Relaxed structures: Cu4In3GaO8

Hydrostatic pressure was applied to Cu4In3GaO8. The atoms and the lattice relaxed at each pressure.

Cu4In3GaO8 (P2/m), at 3 GPa, relaxed in PBEsol (VASP):
{"group": "P2/m", "cell": {"a": 5.539, "b": 3.189, "c": 11.504, "beta": 90.29}, "sites": [["Cu", "2m", 0.3495, 0, 0.2451], ["Cu", "2n", 0.1873, 0.5, 0.754], ["Ga", "1e", 0.5, 0.5, 0], ["In", "1a", 0, 0, 0], ["In", "1c", 0, 0, 0.5], ["In", "1h", 0.5, 0.5, 0.5], ["O", "2m", 0.3323, 0, 0.4033], ["O", "2m", 0.3531, 0, 0.0869], ["O", "2n", 0.1681, 0.5, 0.5961], ["O", "2n", 0.1905, 0.5, 0.9126]]}

Cu4In3GaO8 (P2/m), at 6 GPa, relaxed in PBEsol (VASP):
{"group": "P2/m", "cell": {"a": 5.491, "b": 3.158, "c": 11.486, "beta": 90.3}, "sites": [["Cu", "2m", 0.3491, 0, 0.2449], ["Cu", "2n", 0.1872, 0.5, 0.7541], ["Ga", "1e", 0.5, 0.5, 0], ["In", "1a", 0, 0, 0], ["In", "1c", 0, 0, 0.5], ["In", "1h", 0.5, 0.5, 0.5], ["O", "2m", 0.332, 0, 0.4027], ["O", "2m", 0.3533, 0, 0.0871], ["O", "2n", 0.1681, 0.5, 0.5966], ["O", "2n", 0.1907, 0.5, 0.9121]]}

Cu4In3GaO8 (P2/m), at 12 GPa, relaxed in PBEsol (VASP):
{"group": "P2/m", "cell": {"a": 5.405, "b": 3.103, "c": 11.459, "beta": 90.32}, "sites": [["Cu", "2m", 0.3491, 0, 0.2446], ["Cu", "2n", 0.1873, 0.5, 0.7541], ["Ga", "1e", 0.5, 0.5, 0], ["In", "1a", 0, 0, 0], ["In", "1c", 0, 0, 0.5], ["In", "1h", 0.5, 0.5, 0.5], ["O", "2m", 0.3314, 0, 0.4015], ["O", "2m", 0.3537, 0, 0.0875], ["O", "2n", 0.1684, 0.5, 0.5976], ["O", "2n", 0.191, 0.5, 0.9112]]}
